HfTiTaNbN4 (P2)

HfTiTaNbN4 was built from HfTiNb2N4 (P2/m; itself made from HfN by substitution) by making a 2 + 2 superlattice of Nb and Ta (010) planes ({11-20} on the underlying hexagonal axes).

The geometry is from r2SCAN (VASP, 520 eV cutoff) under symmetry constraints. Values from PBEsol (VASP) and the machine-learned potential SevenNet-0 follow a separate relaxation.

Computing times, on virtual CPUs of a shared server
Method | k-points | One run
r2SCAN (VASP) | 6×6×5 | 3.8 min on 6 CPUs
PBEsol (VASP) | 6×6×5 | 4.1 min on 4 CPUs
LAK (VASP) | 6×6×5 | 4.9 min on 6 CPUs
SevenNet-0 | n/a | under 1 s on 1 CPU
One run is the wall time to compute the 16-atom cell from scratch, at fixed geometry with those k-points, plus any analysis of its bands, orbitals and charges, which differs between methods.

A machine-learned potential finds that this structure, once disturbed, distorts and gains at least 10 meV per atom. The density of states is a broadened average over interpolated bands, and can be 20% or more from the value at the Fermi level itself. The k-mesh alone can make changes of about 3% in the density of states, so its trend here is hardly resolved.

Monoclinic, P2 (No. 3), with a = 5.379 Å, b = 6.185 Å, c = 5.422 Å, β = 108.8°
N 2e (0.744, 0.002, 0.247), 2e (0.245, 0.495, 0.733), 2e (0.250, 0.248, 0.248), 2e (0.269, 0.754, 0.271)
Ti 1d (1/2, 0.002, 1/2), 1d (1/2, 0.509, 1/2)
Ta 1a (0, 0.979, 0), 1c (1/2, 0.266, 0)
Nb 1a (0, 0.520, 0), 1c (1/2, 0.730, 0)
Hf 1b (0, 0.249, 1/2), 1b (0, 0.748, 1/2)

Property | Method and value
Formation energy (eV/atom) | r2SCAN gives −1.556, PBEsol gives −1.574, SevenNet-0 gives −1.401
Volume per atom (Å³) | r2SCAN gives 10.67, PBEsol gives 10.43, SevenNet-0 gives 10.83
Density of states within 0.4 eV of E_F (states/eV per atom) | r2SCAN gives 0.38, PBEsol gives 0.41

It has no band gap in r2SCAN, and the states at the Fermi level are mainly Ti d, Nb d and Ta d.

At 0 K, SevenNet-0 finds it unstable, with imaginary vibration at the zone centre (down to 117i cm⁻¹).